SrYCd4 (I-4m2)

This crystal was derived from SrYGa4 (I-4m2) by replacing Ga by Cd.

The geometry is from r2SCAN (our DFT code, 500 eV cutoff) under symmetry constraints. Values from the hybrid HSE06 (our DFT code), PBEsol (our DFT code) and the machine-learned potential SevenNet-0 follow a separate relaxation.

Computing times, on virtual CPUs of a shared AMD EPYC server
Method | k-points | One run
r2SCAN (our DFT code) | 9×9×9 | 1.9 min on 1 CPU
PBEsol (our DFT code) | 9×9×9 | 72 s on 1 CPU
r2SCAN+SOC (our DFT code) | 9×9×9 | 2.1 min on 2 CPUs
HSE06 (our DFT code) | 7×7×7 | 66 s on 8 CPUs
SevenNet-0 | n/a | under 1 s on 1 CPU
One run is the wall time to compute the 6-atom cell from scratch, at fixed geometry with those k-points, plus any analysis of its bands, orbitals and charges, which differs between methods.

A machine-learned potential finds that this structure, once disturbed, distorts and gains at least 34 meV per atom. HSE06 tends to make a metal's bands too wide and its moments too large, so a GGA is often nearer to measurement. The density of states is a broadened average over interpolated bands, and can be 20% or more from the value at the Fermi level itself.

The crystal is tetragonal (I-4m2). Its primitive cell in POSCAR format:
SrYCd4
1.0
0 -4.3546 0
-4.3546 0 0
2.1773 -2.1773 -8.9426
Cd Sr Y
4 1 1
Direct
0.419 0.581 0.1621
0.581 0.419 0.8379
0.6732 0.8268 0.6535
0.8268 0.6732 0.3465
0 0 0
0.25 0.25 0.5

Property | Method and value
Formation energy (eV/atom) | r2SCAN gives −0.235, HSE06 gives −0.201, PBEsol gives −0.196, SevenNet-0 gives −0.226
Volume per atom (Å³) | r2SCAN gives 28.26, HSE06 gives 28.95, PBEsol gives 27.27, SevenNet-0 gives 29.12
Bulk modulus (GPa) | PBEsol gives 48
Density of states at E_F (states/eV per atom) | r2SCAN gives 0.72, HSE06 gives 0.64, PBEsol gives 0.79
Highest phonon at Γ (cm⁻¹) | r2SCAN gives 170, HSE06 gives 168, PBEsol gives 177, SevenNet-0 gives 163

It has no band gap in r2SCAN, and the states at the Fermi level are mainly Y d and Cd p. It has none in HSE06 either. OFR2 in the program VASP has no result, as it failed a test of convergence.

At 0 K, r2SCAN finds no imaginary vibration at the zone centre, though HSE06 finds it unstable against strain.